Relaxed structures: Pb2TiSnO6

In Pb2TiSnO6, every Ti atom was replaced by Zr, Nb, Ru or Hf. Each began in the structure of Pb2TiSnO6, and the atoms and the lattice relaxed within its symmetry.

Pb2ZrSnO6 (P4/mmm), unstable to distortion according to a learned potential, relaxed in PBEsol (GPAW):
{"group": "P4/mmm", "cell": {"a": 4.115, "c": 8.145}, "sites": [["O", "2e", 0, 0.5, 0.5], ["O", "2f", 0, 0.5, 0], ["O", "2h", 0.5, 0.5, 0.2531], ["Pb", "2g", 0, 0, 0.2538], ["Sn", "1d", 0.5, 0.5, 0.5], ["Zr", "1c", 0.5, 0.5, 0]]}

Pb2NbSnO6 (P4/mmm), unstable to distortion according to a learned potential, relaxed in PBEsol (GPAW):
{"group": "P4/mmm", "cell": {"a": 4.069, "c": 8.123}, "sites": [["Nb", "1c", 0.5, 0.5, 0], ["O", "2e", 0, 0.5, 0.5], ["O", "2f", 0, 0.5, 0], ["O", "2h", 0.5, 0.5, 0.2425], ["Pb", "2g", 0, 0, 0.2538], ["Sn", "1d", 0.5, 0.5, 0.5]]}

Pb2RuSnO6 (P4/mmm), spin-polarized, unstable to distortion according to a learned potential, relaxed in PBEsol (GPAW):
{"group": "P4/mmm", "cell": {"a": 3.961, "c": 8.139}, "sites": [["O", "2e", 0, 0.5, 0.5], ["O", "2f", 0, 0.5, 0], ["O", "2h", 0.5, 0.5, 0.2451], ["Pb", "2g", 0, 0, 0.243], ["Ru", "1c", 0.5, 0.5, 0], ["Sn", "1d", 0.5, 0.5, 0.5]]}

Pb2ZrSnO6 (P4/mmm), held on the lattice of Pb2TiSnO6, relaxed in PBEsol (GPAW):
{"group": "P4/mmm", "cell": {"a": 4.006, "c": 7.962}, "sites": [["O", "2e", 0, 0.5, 0.5], ["O", "2f", 0, 0.5, 0], ["O", "2h", 0.5, 0.5, 0.253], ["Pb", "2g", 0, 0, 0.2529], ["Sn", "1d", 0.5, 0.5, 0.5], ["Zr", "1c", 0.5, 0.5, 0]]}
